Relaxed structures: Ta4Mo3Ir

One point defect at a time was put into Ta4Mo3Ir: Ta vacancy (next to 8 Mo); Ta vacancy (next to 2 Ir and 6 Mo). The perfect cell has 32 atoms. Its lattice was held, and the atoms relaxed.

A neutral Ta vacancy (next to 8 Mo) in Ta4Mo3Ir (Pmmm), 32-atom cell, relaxed in r2SCAN:
{"group": "Fmmm", "cell": {"a": 9.054, "b": 12.903, "c": 18.057}, "sites": [["Ir", "16k", 0.25, 0.125, 0.25], ["Mo", "16m", 0, 0.1247, 0.3731], ["Mo", "16m", 0, 0.1258, 0.1272], ["Mo", "16o", 0.2447, 0.1235, 0], ["Ta", "4b", 0, 0, 0.5], ["Ta", "8c", 0, 0.25, 0.25], ["Ta", "8h", 0, 0.249, 0], ["Ta", "8i", 0, 0, 0.2495], ["Ta", "16j", 0.25, 0.25, 0.1233], ["Ta", "16n", 0.2483, 0, 0.1239]]}

A neutral Ta vacancy (next to 8 Mo) in Ta4Mo3Ir (Pmmm), 32-atom cell, relaxed in PBEsol:
{"group": "Fmmm", "cell": {"a": 8.996, "b": 12.837, "c": 17.942}, "sites": [["Ir", "16k", 0.25, 0.1248, 0.25], ["Mo", "16m", 0, 0.1246, 0.3732], ["Mo", "16m", 0, 0.1258, 0.1269], ["Mo", "16o", 0.2451, 0.1236, 0], ["Ta", "4b", 0, 0, 0.5], ["Ta", "8c", 0, 0.25, 0.25], ["Ta", "8h", 0, 0.2491, 0], ["Ta", "8i", 0, 0, 0.2494], ["Ta", "16j", 0.25, 0.25, 0.1235], ["Ta", "16n", 0.2481, 0, 0.1236]]}

A neutral Ta vacancy (next to 8 Mo) in Ta4Mo3Ir (Pmmm), 32-atom cell, relaxed in r2SCAN+SOC:
{"group": "Fmmm", "cell": {"a": 9.05, "b": 12.907, "c": 18.049}, "sites": [["Ir", "16k", 0.25, 0.1251, 0.25], ["Mo", "16m", 0, 0.1246, 0.3732], ["Mo", "16m", 0, 0.1258, 0.1271], ["Mo", "16o", 0.2446, 0.1234, 0], ["Ta", "4b", 0, 0, 0.5], ["Ta", "8c", 0, 0.25, 0.25], ["Ta", "8h", 0, 0.2493, 0], ["Ta", "8i", 0, 0, 0.2494], ["Ta", "16j", 0.25, 0.25, 0.1234], ["Ta", "16n", 0.2484, 0, 0.124]]}

A neutral Ta vacancy (next to 2 Ir and 6 Mo) in Ta4Mo3Ir (Pmmm), 32-atom cell, relaxed in r2SCAN:
{"group": "Fmm2", "cell": {"a": 9.054, "b": 12.903, "c": 18.057}, "sites": [["Ir", "8c", 0, 0.1203, 0.5002], ["Ir", "8c", 0, 0.1257, 0.0013], ["Mo", "8c", 0, 0.1231, 0.7524], ["Mo", "8c", 0, 0.1259, 0.2503], ["Mo", "16e", 0.2472, 0.1253, 0.8767], ["Mo", "16e", 0.2487, 0.1251, 0.6228], ["Ta", "4a", 0, 0, 0.1264], ["Ta", "4a", 0, 0, 0.3747], ["Ta", "4a", 0, 0, 0.6274], ["Ta", "8b", 0.25, 0.25, 0.2499], ["Ta", "8b", 0.25, 0.25, 0.497], ["Ta", "8c", 0, 0.2489, 0.1237], ["Ta", "8c", 0, 0.2493, 0.8747], ["Ta", "8d", 0.2422, 0, 0.9995], ["Ta", "8d", 0.2498, 0, 0.2508]]}

A neutral Ta vacancy (next to 2 Ir and 6 Mo) in Ta4Mo3Ir (Pmmm), 32-atom cell, relaxed in PBEsol:
{"group": "Fmm2", "cell": {"a": 8.996, "b": 12.837, "c": 17.942}, "sites": [["Ir", "8c", 0, 0.1203, 0.5003], ["Ir", "8c", 0, 0.125, 0.0008], ["Mo", "8c", 0, 0.1235, 0.7524], ["Mo", "8c", 0, 0.1257, 0.2503], ["Mo", "16e", 0.2472, 0.1252, 0.8766], ["Mo", "16e", 0.2488, 0.125, 0.6229], ["Ta", "4a", 0, 0, 0.1261], ["Ta", "4a", 0, 0, 0.3746], ["Ta", "4a", 0, 0, 0.6275], ["Ta", "8b", 0.25, 0.25, 0.25], ["Ta", "8b", 0.25, 0.25, 0.4973], ["Ta", "8c", 0, 0.249, 0.1238], ["Ta", "8c", 0, 0.2496, 0.8749], ["Ta", "8d", 0.2427, 0, 0.9993], ["Ta", "8d", 0.2498, 0, 0.7508]]}

A neutral Ta vacancy (next to 2 Ir and 6 Mo) in Ta4Mo3Ir (Pmmm), 32-atom cell, relaxed in r2SCAN+SOC:
{"group": "Fmm2", "cell": {"a": 9.05, "b": 12.907, "c": 18.049}, "sites": [["Ir", "8c", 0, 0.1204, 0.5002], ["Ir", "8c", 0, 0.1257, 0.0013], ["Mo", "8c", 0, 0.123, 0.7524], ["Mo", "8c", 0, 0.1259, 0.2502], ["Mo", "16e", 0.2471, 0.1252, 0.8766], ["Mo", "16e", 0.2486, 0.1251, 0.6228], ["Ta", "4a", 0, 0, 0.1263], ["Ta", "4a", 0, 0, 0.3747], ["Ta", "4a", 0, 0, 0.6273], ["Ta", "8b", 0.25, 0.25, 0.2499], ["Ta", "8b", 0.25, 0.25, 0.4971], ["Ta", "8c", 0, 0.2489, 0.1236], ["Ta", "8c", 0, 0.2495, 0.8748], ["Ta", "8d", 0.2425, 0, 0.9996], ["Ta", "8d", 0.2497, 0, 0.2507]]}
